Computed properties of WMoO6 (Cmm2)

The starting structure is that of WO3 (P-42_1m), with half of the W replaced by Mo in one ordered arrangement.

PBE: plane-wave DFT (VASP), gave the structure
HSE06@PBE: hybrid DFT (GPAW), at the PBE geometry
SevenNet-l3i5: machine-learned potential, relaxed for itself

Computing times, on virtual CPUs of a shared server
Method | k-points | One run
PBE (VASP) | 4×4×7 | not given
HSE06@PBE (GPAW) | 2×2×4 | 4.3 min on 6 CPUs
SevenNet-l3i5 | n/a | 1.2 s on 1 CPU
One run is the wall time to compute the 16-atom cell from scratch, at fixed geometry with those k-points, plus any analysis of its bands, orbitals and charges, which differs between methods.

Spin-orbit coupling is left out of the properties listed below, though the crystal holds W.

{"space_group": "Cmm2 (No. 35)", "abc_angstrom": [10.804, 10.826, 3.945], "angles": [90, 90, 90], "sites": [["O", "4e", 0, 0.2443, 0.4909], ["O", "4d", 0.257, 0, 0.5033], ["O", "8f", 0.1278, 0.1219, 0.9933], ["O", "8f", 0.1218, 0.3739, 0.0052], ["Mo", "4d", 0.2723, 0, 0.0653], ["W", "4e", 0, 0.2286, 0.9434]]}

Mo has 6 O at 1.74 to 2.22 Å; W has 6 O at 1.79 to 2.17 Å.

At 0 K, SevenNet-l3i5 finds it unstable, with imaginary vibration at the zone centre (down to 26i cm⁻¹).

Band gap (eV): PBE gives 1.16, HSE06@PBE gives 2.74
Formation energy (eV/atom): PBE gives −2.070
Volume per atom (Å³): PBE gives 14.42, SevenNet-l3i5 gives 14.57

In PBE the gap is direct; the valence edge is mainly O p; the conduction edge is mainly Mo d and W d. In GPAW, PBE gives a band gap of 1.27 eV. mBJ in the program VASP has no result, as it failed a test of convergence.